Relaxed structures: Sr2HfTiO6

In Sr2HfTiO6, every Hf atom was replaced by Zr, Nb or Sn. Each began in the structure of Sr2HfTiO6, and the atoms and the lattice relaxed within its symmetry.

Sr2HfTiO6 (Pmm2), unstable to distortion according to a learned potential, relaxed in PBE:
{"group": "Pmm2", "cell": {"a": 4.055, "b": 8.011, "c": 4.141}, "sites": [["Hf", "1b", 0, 0.5, 0.9241], ["O", "1a", 0, 0, 0.4504], ["O", "1b", 0, 0.5, 0.4374], ["O", "1c", 0.5, 0, 0.9364], ["O", "1d", 0.5, 0.5, 0.9615], ["O", "2g", 0, 0.2391, 0.9546], ["Sr", "2h", 0.5, 0.2384, 0.3857], ["Ti", "1a", 0, 0, 0.8896]]}
